Relaxed structures: Sr2Ag2PSb

Hydrostatic pressure was applied to Sr2Ag2PSb. The atoms and the lattice relaxed at each pressure.

Sr2Ag2PSb (P-6m2), relaxed in HSE12:
{"group": "P-6m2", "cell": {"a": 4.623, "c": 8.468}, "sites": [["Ag", "1c", "1/3", "2/3", 0], ["Ag", "1f", "2/3", "1/3", 0.5], ["P", "1e", "2/3", "1/3", 0], ["Sb", "1d", "1/3", "2/3", 0.5], ["Sr", "2g", 0, 0, 0.2379]]}

Sr2Ag2PSb (P-6m2), at 0.5 GPa, relaxed in r2SCAN:
{"group": "P-6m2", "cell": {"a": 4.605, "c": 8.434}, "sites": [["Ag", "1c", "1/3", "2/3", 0], ["Ag", "1f", "2/3", "1/3", 0.5], ["P", "1e", "2/3", "1/3", 0], ["Sb", "1d", "1/3", "2/3", 0.5], ["Sr", "2g", 0, 0, 0.2376]]}

Sr2Ag2PSb (P-6m2), at 0.5 GPa, relaxed in PBEsol:
{"group": "P-6m2", "cell": {"a": 4.554, "c": 8.301}, "sites": [["Ag", "1c", "1/3", "2/3", 0], ["Ag", "1f", "2/3", "1/3", 0.5], ["P", "1e", "2/3", "1/3", 0], ["Sb", "1d", "1/3", "2/3", 0.5], ["Sr", "2g", 0, 0, 0.2371]]}

Sr2Ag2PSb (P-6m2), at 0.5 GPa, relaxed in HSE12:
{"group": "P-6m2", "cell": {"a": 4.613, "c": 8.417}, "sites": [["Ag", "1c", "1/3", "2/3", 0], ["Ag", "1f", "2/3", "1/3", 0.5], ["P", "1e", "2/3", "1/3", 0], ["Sb", "1d", "1/3", "2/3", 0.5], ["Sr", "2g", 0, 0, 0.2378]]}

Sr2Ag2PSb (P-6m2), at 1 GPa, relaxed in r2SCAN:
{"group": "P-6m2", "cell": {"a": 4.596, "c": 8.385}, "sites": [["Ag", "1c", "1/3", "2/3", 0], ["Ag", "1f", "2/3", "1/3", 0.5], ["P", "1e", "2/3", "1/3", 0], ["Sb", "1d", "1/3", "2/3", 0.5], ["Sr", "2g", 0, 0, 0.2376]]}

Sr2Ag2PSb (P-6m2), at 1 GPa, relaxed in PBEsol:
{"group": "P-6m2", "cell": {"a": 4.546, "c": 8.25}, "sites": [["Ag", "1c", "1/3", "2/3", 0], ["Ag", "1f", "2/3", "1/3", 0.5], ["P", "1e", "2/3", "1/3", 0], ["Sb", "1d", "1/3", "2/3", 0.5], ["Sr", "2g", 0, 0, 0.2371]]}

Sr2Ag2PSb (P-6m2), at 1 GPa, relaxed in HSE12:
{"group": "P-6m2", "cell": {"a": 4.604, "c": 8.367}, "sites": [["Ag", "1c", "1/3", "2/3", 0], ["Ag", "1f", "2/3", "1/3", 0.5], ["P", "1e", "2/3", "1/3", 0], ["Sb", "1d", "1/3", "2/3", 0.5], ["Sr", "2g", 0, 0, 0.2378]]}

Sr2Ag2PSb (P-6m2), at 1.5 GPa, relaxed in r2SCAN:
{"group": "P-6m2", "cell": {"a": 4.588, "c": 8.339}, "sites": [["Ag", "1c", "1/3", "2/3", 0], ["Ag", "1f", "2/3", "1/3", 0.5], ["P", "1e", "2/3", "1/3", 0], ["Sb", "1d", "1/3", "2/3", 0.5], ["Sr", "2g", 0, 0, 0.2376]]}

Sr2Ag2PSb (P-6m2), at 1.5 GPa, relaxed in PBEsol:
{"group": "P-6m2", "cell": {"a": 4.539, "c": 8.2}, "sites": [["Ag", "1c", "1/3", "2/3", 0], ["Ag", "1f", "2/3", "1/3", 0.5], ["P", "1e", "2/3", "1/3", 0], ["Sb", "1d", "1/3", "2/3", 0.5], ["Sr", "2g", 0, 0, 0.2371]]}

Sr2Ag2PSb (P-6m2), at 1.5 GPa, relaxed in HSE12:
{"group": "P-6m2", "cell": {"a": 4.595, "c": 8.319}, "sites": [["Ag", "1c", "1/3", "2/3", 0], ["Ag", "1f", "2/3", "1/3", 0.5], ["P", "1e", "2/3", "1/3", 0], ["Sb", "1d", "1/3", "2/3", 0.5], ["Sr", "2g", 0, 0, 0.2378]]}

Sr2Ag2PSb (P-6m2), at 2 GPa, relaxed in r2SCAN:
{"group": "P-6m2", "cell": {"a": 4.58, "c": 8.293}, "sites": [["Ag", "1c", "1/3", "2/3", 0], ["Ag", "1f", "2/3", "1/3", 0.5], ["P", "1e", "2/3", "1/3", 0], ["Sb", "1d", "1/3", "2/3", 0.5], ["Sr", "2g", 0, 0, 0.2376]]}

Sr2Ag2PSb (P-6m2), at 2 GPa, relaxed in PBEsol:
{"group": "P-6m2", "cell": {"a": 4.532, "c": 8.151}, "sites": [["Ag", "1c", "1/3", "2/3", 0], ["Ag", "1f", "2/3", "1/3", 0.5], ["P", "1e", "2/3", "1/3", 0], ["Sb", "1d", "1/3", "2/3", 0.5], ["Sr", "2g", 0, 0, 0.2371]]}

Sr2Ag2PSb (P-6m2), at 2 GPa, relaxed in HSE12:
{"group": "P-6m2", "cell": {"a": 4.587, "c": 8.272}, "sites": [["Ag", "1c", "1/3", "2/3", 0], ["Ag", "1f", "2/3", "1/3", 0.5], ["P", "1e", "2/3", "1/3", 0], ["Sb", "1d", "1/3", "2/3", 0.5], ["Sr", "2g", 0, 0, 0.2377]]}
